Relaxed structures: SnGeSeTe

Biaxial strain was applied to SnGeSeTe in the (001) plane. Positive strain is tensile. Indices refer to the conventional cell of the ordered crystal (Amm2). The atoms and the rest of the lattice relaxed, so that the only stress is the imposed one.

SnGeSeTe (Amm2), unstable to distortion according to a learned potential, relaxed in PBE (CP2K):
{"group": "Amm2", "cell": {"a": 6.074, "b": 6.105, "c": 18.563}, "sites": [["Ge", "2a", 0, 0, 0.0088], ["Ge", "2a", 0, 0, 0.6803], ["Ge", "2b", 0.5, 0, 0.1785], ["Se", "2a", 0, 0, 0.494], ["Se", "2a", 0, 0, 0.8202], ["Se", "2b", 0.5, 0, 0.3211], ["Sn", "2a", 0, 0, 0.3425], ["Sn", "2b", 0.5, 0, 0.5007], ["Sn", "2b", 0.5, 0, 0.8342], ["Te", "2a", 0, 0, 0.1588], ["Te", "2b", 0.5, 0, 0.6623], ["Te", "2b", 0.5, 0, 0.9987]]}

SnGeSeTe (Amm2), -0.75% biaxial strain in the (001) plane, relaxed in PBEsol (GPAW):
{"group": "Amm2", "cell": {"a": 5.875, "b": 5.9, "c": 17.881}, "sites": [["Ge", "2a", 0, 0, 0.0057], ["Ge", "2a", 0, 0, 0.6761], ["Ge", "2b", 0.5, 0, 0.173], ["Se", "2a", 0, 0, 0.4998], ["Se", "2a", 0, 0, 0.8234], ["Se", "2b", 0.5, 0, 0.3239], ["Sn", "2a", 0, 0, 0.3416], ["Sn", "2b", 0.5, 0, 0.4953], ["Sn", "2b", 0.5, 0, 0.8333], ["Te", "2a", 0, 0, 0.161], ["Te", "2b", 0.5, 0, 0.0043], ["Te", "2b", 0.5, 0, 0.6626]]}

SnGeSeTe (Amm2), -0.75% biaxial strain in the (001) plane, relaxed in PBE (CP2K):
{"group": "Amm2", "cell": {"a": 6.028, "b": 6.059, "c": 18.59}, "sites": [["Ge", "2a", 0, 0, 0.0089], ["Ge", "2a", 0, 0, 0.6802], ["Ge", "2b", 0.5, 0, 0.1784], ["Se", "2a", 0, 0, 0.4942], ["Se", "2a", 0, 0, 0.8202], ["Se", "2b", 0.5, 0, 0.321], ["Sn", "2a", 0, 0, 0.3425], ["Sn", "2b", 0.5, 0, 0.5009], ["Sn", "2b", 0.5, 0, 0.8341], ["Te", "2a", 0, 0, 0.1589], ["Te", "2b", 0.5, 0, 0.6624], ["Te", "2b", 0.5, 0, 0.9984]]}

SnGeSeTe (Amm2), -1.5% biaxial strain in the (001) plane, relaxed in PBEsol (GPAW):
{"group": "Amm2", "cell": {"a": 5.831, "b": 5.856, "c": 17.887}, "sites": [["Ge", "2a", 0, 0, 0.0056], ["Ge", "2a", 0, 0, 0.6758], ["Ge", "2b", 0.5, 0, 0.1728], ["Se", "2a", 0, 0, 0.5003], ["Se", "2a", 0, 0, 0.8235], ["Se", "2b", 0.5, 0, 0.3238], ["Sn", "2a", 0, 0, 0.3416], ["Sn", "2b", 0.5, 0, 0.495], ["Sn", "2b", 0.5, 0, 0.8332], ["Te", "2a", 0, 0, 0.1612], ["Te", "2b", 0.5, 0, 0.0045], ["Te", "2b", 0.5, 0, 0.6626]]}

SnGeSeTe (Amm2), -1.5% biaxial strain in the (001) plane, relaxed in PBE (CP2K):
{"group": "Amm2", "cell": {"a": 5.982, "b": 6.013, "c": 18.624}, "sites": [["Ge", "2a", 0, 0, 0.009], ["Ge", "2a", 0, 0, 0.6802], ["Ge", "2b", 0.5, 0, 0.1785], ["Se", "2a", 0, 0, 0.4943], ["Se", "2a", 0, 0, 0.8201], ["Se", "2b", 0.5, 0, 0.3208], ["Sn", "2a", 0, 0, 0.3425], ["Sn", "2b", 0.5, 0, 0.5014], ["Sn", "2b", 0.5, 0, 0.8338], ["Te", "2a", 0, 0, 0.159], ["Te", "2b", 0.5, 0, 0.6625], ["Te", "2b", 0.5, 0, 0.9979]]}

SnGeSeTe (Amm2), -2.25% biaxial strain in the (001) plane, relaxed in PBEsol (GPAW):
{"group": "Amm2", "cell": {"a": 5.786, "b": 5.811, "c": 17.894}, "sites": [["Ge", "2a", 0, 0, 0.0056], ["Ge", "2a", 0, 0, 0.6754], ["Ge", "2b", 0.5, 0, 0.1725], ["Se", "2a", 0, 0, 0.5009], ["Se", "2a", 0, 0, 0.8236], ["Se", "2b", 0.5, 0, 0.3238], ["Sn", "2a", 0, 0, 0.3416], ["Sn", "2b", 0.5, 0, 0.4947], ["Sn", "2b", 0.5, 0, 0.8331], ["Te", "2a", 0, 0, 0.1615], ["Te", "2b", 0.5, 0, 0.0046], ["Te", "2b", 0.5, 0, 0.6626]]}

SnGeSeTe (Amm2), -2.25% biaxial strain in the (001) plane, relaxed in PBE (CP2K):
{"group": "Amm2", "cell": {"a": 5.937, "b": 5.967, "c": 18.692}, "sites": [["Ge", "2a", 0, 0, 0.0093], ["Ge", "2a", 0, 0, 0.6802], ["Ge", "2b", 0.5, 0, 0.1791], ["Se", "2a", 0, 0, 0.4943], ["Se", "2a", 0, 0, 0.8197], ["Se", "2b", 0.5, 0, 0.3206], ["Sn", "2a", 0, 0, 0.3427], ["Sn", "2b", 0.5, 0, 0.5024], ["Sn", "2b", 0.5, 0, 0.8334], ["Te", "2a", 0, 0, 0.159], ["Te", "2b", 0.5, 0, 0.6627], ["Te", "2b", 0.5, 0, 0.9967]]}

SnGeSeTe (Amm2), -2.25% biaxial strain in the (001) plane, other dimensions held, relaxed in PBEsol (GPAW):
{"group": "Amm2", "cell": {"a": 5.786, "b": 5.811, "c": 17.877}, "sites": [["Ge", "2a", 0, 0, 0.0054], ["Ge", "2a", 0, 0, 0.6753], ["Ge", "2b", 0.5, 0, 0.1725], ["Se", "2a", 0, 0, 0.501], ["Se", "2a", 0, 0, 0.8237], ["Se", "2b", 0.5, 0, 0.3239], ["Sn", "2a", 0, 0, 0.3416], ["Sn", "2b", 0.5, 0, 0.4946], ["Sn", "2b", 0.5, 0, 0.8332], ["Te", "2a", 0, 0, 0.1615], ["Te", "2b", 0.5, 0, 0.0047], ["Te", "2b", 0.5, 0, 0.6626]]}

SnGeSeTe (Amm2), -2.25% biaxial strain in the (001) plane, other dimensions held, relaxed in PBE (CP2K):
{"group": "Amm2", "cell": {"a": 5.937, "b": 5.967, "c": 18.56}, "sites": [["Ge", "2a", 0, 0, 0.0086], ["Ge", "2a", 0, 0, 0.6797], ["Ge", "2b", 0.5, 0, 0.1776], ["Se", "2a", 0, 0, 0.4952], ["Se", "2a", 0, 0, 0.8205], ["Se", "2b", 0.5, 0, 0.3211], ["Sn", "2a", 0, 0, 0.3425], ["Sn", "2b", 0.5, 0, 0.5007], ["Sn", "2b", 0.5, 0, 0.8338], ["Te", "2a", 0, 0, 0.1593], ["Te", "2b", 0.5, 0, 0.6624], ["Te", "2b", 0.5, 0, 0.9987]]}
